Relaxed structures: Zr3C2

In Zr3C2, every Zr atom was replaced by Ti, Nb or Ta. Each began in the structure of Zr3C2, and the atoms and the lattice relaxed within its symmetry.

Zr3C2 (P-3m1), relaxed in PBEsol (our DFT code):
{"group": "P-3m1", "cell": {"a": 3.32, "c": 8.007}, "sites": [["C", "2d", "1/3", "2/3", 0.8259], ["Zr", "1a", 0, 0, 0], ["Zr", "2d", "1/3", "2/3", 0.3193]]}

Zr3C2 (P-3m1), relaxed in LDA (GPAW):
{"group": "P-3m1", "cell": {"a": 3.292, "c": 7.937}, "sites": [["C", "2d", "1/3", "2/3", 0.8256], ["Zr", "1a", 0, 0, 0], ["Zr", "2d", "1/3", "2/3", 0.3198]]}

Zr3C2 (P-3m1), relaxed in vdW-DF3-opt2 (Quantum ESPRESSO):
{"group": "P-3m1", "cell": {"a": 3.334, "c": 8.029}, "sites": [["C", "2d", "1/3", "2/3", 0.8257], ["Zr", "1a", 0, 0, 0], ["Zr", "2d", "1/3", "2/3", 0.3204]]}

Zr3C2 (P-3m1), relaxed in r2SCAN+SOC (our DFT code):
{"group": "P-3m1", "cell": {"a": 3.349, "c": 8.101}, "sites": [["C", "2d", "1/3", "2/3", 0.8259], ["Zr", "1a", 0, 0, 0], ["Zr", "2d", "1/3", "2/3", 0.3181]]}

Zr3C2 (P-3m1), relaxed in HSE06 (our DFT code):
{"group": "P-3m1", "cell": {"a": 3.335, "c": 8.07}, "sites": [["C", "2d", "1/3", "2/3", 0.8261], ["Zr", "1a", 0, 0, 0], ["Zr", "2d", "1/3", "2/3", 0.3172]]}

Zr3C2 (P-3m1), relaxed in rev-vdW-DF2 (CP2K):
{"group": "P-3m1", "cell": {"a": 3.334, "c": 8.035}, "sites": [["C", "2d", "1/3", "2/3", 0.8258], ["Zr", "1a", 0, 0, 0], ["Zr", "2d", "1/3", "2/3", 0.3203]]}

Ti3C2 (P-3m1), relaxed in LDA (GPAW):
{"group": "P-3m1", "cell": {"a": 3.044, "c": 7.143}, "sites": [["C", "2d", "1/3", "2/3", 0.8229], ["Ti", "1a", 0, 0, 0], ["Ti", "2d", "1/3", "2/3", 0.3243]]}

Ti3C2 (P-3m1), relaxed in vdW-DF3-opt2 (Quantum ESPRESSO):
{"group": "P-3m1", "cell": {"a": 3.08, "c": 7.241}, "sites": [["C", "2d", "1/3", "2/3", 0.8231], ["Ti", "1a", 0, 0, 0], ["Ti", "2d", "1/3", "2/3", 0.3237]]}

Ti3C2 (P-3m1), relaxed in rev-vdW-DF2 (CP2K):
{"group": "P-3m1", "cell": {"a": 3.082, "c": 7.26}, "sites": [["C", "2d", "1/3", "2/3", 0.8234], ["Ti", "1a", 0, 0, 0], ["Ti", "2d", "1/3", "2/3", 0.3233]]}

Nb3C2 (P-3m1), unstable to distortion according to a learned potential, relaxed in r2SCAN (our DFT code):
{"group": "P-3m1", "cell": {"a": 3.165, "c": 7.539}, "sites": [["C", "2d", "1/3", "2/3", 0.8231], ["Nb", "1a", 0, 0, 0], ["Nb", "2d", "1/3", "2/3", 0.3276]]}

Nb3C2 (P-3m1), unstable to distortion according to a learned potential, relaxed in PBEsol (our DFT code):
{"group": "P-3m1", "cell": {"a": 3.137, "c": 7.501}, "sites": [["C", "2d", "1/3", "2/3", 0.8237], ["Nb", "1a", 0, 0, 0], ["Nb", "2d", "1/3", "2/3", 0.3284]]}

Nb3C2 (P-3m1), unstable to distortion according to a learned potential, relaxed in LDA (GPAW):
{"group": "P-3m1", "cell": {"a": 3.111, "c": 7.445}, "sites": [["C", "2d", "1/3", "2/3", 0.8236], ["Nb", "1a", 0, 0, 0], ["Nb", "2d", "1/3", "2/3", 0.3286]]}

Nb3C2 (P-3m1), unstable to distortion according to a learned potential, relaxed in vdW-DF3-opt2 (Quantum ESPRESSO):
{"group": "P-3m1", "cell": {"a": 3.148, "c": 7.535}, "sites": [["C", "2d", "1/3", "2/3", 0.8238], ["Nb", "1a", 0, 0, 0], ["Nb", "2d", "1/3", "2/3", 0.3292]]}

Nb3C2 (P-3m1), unstable to distortion according to a learned potential, relaxed in r2SCAN+SOC (our DFT code):
{"group": "P-3m1", "cell": {"a": 3.164, "c": 7.543}, "sites": [["C", "2d", "1/3", "2/3", 0.8232], ["Nb", "1a", 0, 0, 0], ["Nb", "2d", "1/3", "2/3", 0.3277]]}

Nb3C2 (P-3m1), unstable to distortion according to a learned potential, relaxed in HSE06 (our DFT code):
{"group": "P-3m1", "cell": {"a": 3.149, "c": 7.498}, "sites": [["C", "2d", "1/3", "2/3", 0.823], ["Nb", "1a", 0, 0, 0], ["Nb", "2d", "1/3", "2/3", 0.3264]]}

Nb3C2 (P-3m1), unstable to distortion according to a learned potential, relaxed in rev-vdW-DF2 (CP2K):
{"group": "P-3m1", "cell": {"a": 3.15, "c": 7.549}, "sites": [["C", "2d", "1/3", "2/3", 0.824], ["Nb", "1a", 0, 0, 0], ["Nb", "2d", "1/3", "2/3", 0.3292]]}

Ta3C2 (P-3m1), unstable to distortion according to a learned potential, relaxed in r2SCAN (our DFT code):
{"group": "P-3m1", "cell": {"a": 3.127, "c": 7.558}, "sites": [["C", "2d", "1/3", "2/3", 0.826], ["Ta", "1a", 0, 0, 0], ["Ta", "2d", "1/3", "2/3", 0.3319]]}

Ta3C2 (P-3m1), unstable to distortion according to a learned potential, relaxed in PBEsol (our DFT code):
{"group": "P-3m1", "cell": {"a": 3.115, "c": 7.508}, "sites": [["C", "2d", "1/3", "2/3", 0.8255], ["Ta", "1a", 0, 0, 0], ["Ta", "2d", "1/3", "2/3", 0.3315]]}

Ta3C2 (P-3m1), unstable to distortion according to a learned potential, relaxed in LDA (GPAW):
{"group": "P-3m1", "cell": {"a": 3.095, "c": 7.455}, "sites": [["C", "2d", "1/3", "2/3", 0.8252], ["Ta", "1a", 0, 0, 0], ["Ta", "2d", "1/3", "2/3", 0.3315]]}

Ta3C2 (P-3m1), unstable to distortion according to a learned potential, relaxed in vdW-DF3-opt2 (Quantum ESPRESSO):
{"group": "P-3m1", "cell": {"a": 3.123, "c": 7.549}, "sites": [["C", "2d", "1/3", "2/3", 0.8258], ["Ta", "1a", 0, 0, 0], ["Ta", "2d", "1/3", "2/3", 0.3326]]}

Ta3C2 (P-3m1), unstable to distortion according to a learned potential, relaxed in r2SCAN+SOC (our DFT code):
{"group": "P-3m1", "cell": {"a": 3.127, "c": 7.547}, "sites": [["C", "2d", "1/3", "2/3", 0.8257], ["Ta", "1a", 0, 0, 0], ["Ta", "2d", "1/3", "2/3", 0.3317]]}

Ta3C2 (P-3m1), unstable to distortion according to a learned potential, relaxed in HSE06 (our DFT code):
{"group": "P-3m1", "cell": {"a": 3.122, "c": 7.541}, "sites": [["C", "2d", "1/3", "2/3", 0.826], ["Ta", "1a", 0, 0, 0], ["Ta", "2d", "1/3", "2/3", 0.3309]]}

Ta3C2 (P-3m1), unstable to distortion according to a learned potential, relaxed in rev-vdW-DF2 (CP2K):
{"group": "P-3m1", "cell": {"a": 3.118, "c": 7.553}, "sites": [["C", "2d", "1/3", "2/3", 0.8264], ["Ta", "1a", 0, 0, 0], ["Ta", "2d", "1/3", "2/3", 0.332]]}

Ti3C2 (P-3m1), held on the lattice of Zr3C2, relaxed in r2SCAN (our DFT code):
{"group": "P-3m1", "cell": {"a": 3.349, "c": 8.103}, "sites": [["C", "2d", "1/3", "2/3", 0.8345], ["Ti", "1a", 0, 0, 0], ["Ti", "2d", "1/3", "2/3", 0.2812]]}

Ti3C2 (P-3m1), held on the lattice of Zr3C2, relaxed in PBEsol (our DFT code):
{"group": "P-3m1", "cell": {"a": 3.32, "c": 8.007}, "sites": [["C", "2d", "1/3", "2/3", 0.8357], ["Ti", "1a", 0, 0, 0], ["Ti", "2d", "1/3", "2/3", 0.2821]]}

Ti3C2 (P-3m1), held on the lattice of Zr3C2, relaxed in LDA (GPAW):
{"group": "P-3m1", "cell": {"a": 3.291, "c": 7.938}, "sites": [["C", "2d", "1/3", "2/3", 0.8355], ["Ti", "1a", 0, 0, 0], ["Ti", "2d", "1/3", "2/3", 0.2831]]}

Ti3C2 (P-3m1), held on the lattice of Zr3C2, relaxed in vdW-DF3-opt2 (Quantum ESPRESSO):
{"group": "P-3m1", "cell": {"a": 3.334, "c": 8.03}, "sites": [["C", "2d", "1/3", "2/3", 0.8346], ["Ti", "1a", 0, 0, 0], ["Ti", "2d", "1/3", "2/3", 0.2841]]}

Ti3C2 (P-3m1), held on the lattice of Zr3C2, relaxed in r2SCAN+SOC (our DFT code):
{"group": "P-3m1", "cell": {"a": 3.349, "c": 8.101}, "sites": [["C", "2d", "1/3", "2/3", 0.8344], ["Ti", "1a", 0, 0, 0], ["Ti", "2d", "1/3", "2/3", 0.2818]]}

Ti3C2 (P-3m1), held on the lattice of Zr3C2, relaxed in HSE06 (our DFT code):
{"group": "P-3m1", "cell": {"a": 3.335, "c": 8.07}, "sites": [["C", "2d", "1/3", "2/3", 0.8346], ["Ti", "1a", 0, 0, 0], ["Ti", "2d", "1/3", "2/3", 0.281]]}

Ti3C2 (P-3m1), held on the lattice of Zr3C2, relaxed in rev-vdW-DF2 (CP2K):
{"group": "P-3m1", "cell": {"a": 3.334, "c": 8.036}, "sites": [["C", "2d", "1/3", "2/3", 0.8342], ["Ti", "1a", 0, 0, 0], ["Ti", "2d", "1/3", "2/3", 0.2846]]}
